Crystal record: MgZnSe2 (Cm)

MgZnSe2 was modelled from MgZnO2 (Cm; itself made from ZnO by substitution) by replacing O by Se.

How was it computed?
PBEsol: plane-wave DFT (VASP), gave the structure
HSE06@PBE: hybrid DFT (GPAW), at the PBEsol geometry
MACE-MPA-0: machine-learned potential, relaxed for itself

Computing times, on virtual CPUs of a shared server
Method | k-points | One run
PBEsol (VASP) | 6×4×6 | not given
r2SCAN (VASP) | 6×4×6 | not given
HSE06@PBE (GPAW) | 4×3×4 | 13 min on 4 CPUs
MACE-MPA-0 | n/a | under 1 s on 1 CPU
One run is the wall time to compute the 8-atom cell from scratch, at fixed geometry with those k-points, plus any analysis of its bands, orbitals and charges, which differs between methods.

Where are the atoms?
The crystal is monoclinic (Cm). Its primitive cell in JSON:
{"lattice_angstrom": [[0.0, 4.0876, 0.0], [-3.3472, 0.0, 6.2742], [7.551, -2.0438, 0.0385]], "species": ["Se", "Se", "Se", "Se", "Mg", "Mg", "Zn", "Zn"], "fractional": [[0.9395, 0.266, 0.879], [0.1952, 0.8736, 0.3903], [0.4382, 0.7793, 0.8763], [0.6832, 0.3379, 0.3665], [0.0037, 0.6726, 0.0073], [0.2474, 0.5795, 0.4948], [0.7547, 0.0893, 0.5093], [0.4988, 0.1624, 0.9977]]}

Mg has 4 Se at 2.54 to 2.59 Å; Zn has 4 Se at 2.44 to 2.48 Å.

What does the calculation predict?
Property | Method and value
Band gap (eV) | PBEsol gives 1.75, HSE06@PBE gives 2.83
Formation energy (eV/atom) | PBEsol gives −0.925, MACE-MPA-0 gives −0.979
Volume per atom (Å³) | PBEsol gives 24.27, MACE-MPA-0 gives 25.51
Bulk modulus (GPa) | MACE-MPA-0 gives 49
Harmonic-mean electron mass (m_e) | PBEsol gives 0.140
Harmonic-mean hole mass (m_e) | PBEsol gives 0.36

In PBEsol the gap is direct; the valence edge is mainly Se p; the conduction edge is mainly Se s and Zn s.

What is known of its stability?
At 0 K, PBEsol finds no imaginary vibration at the zone centre.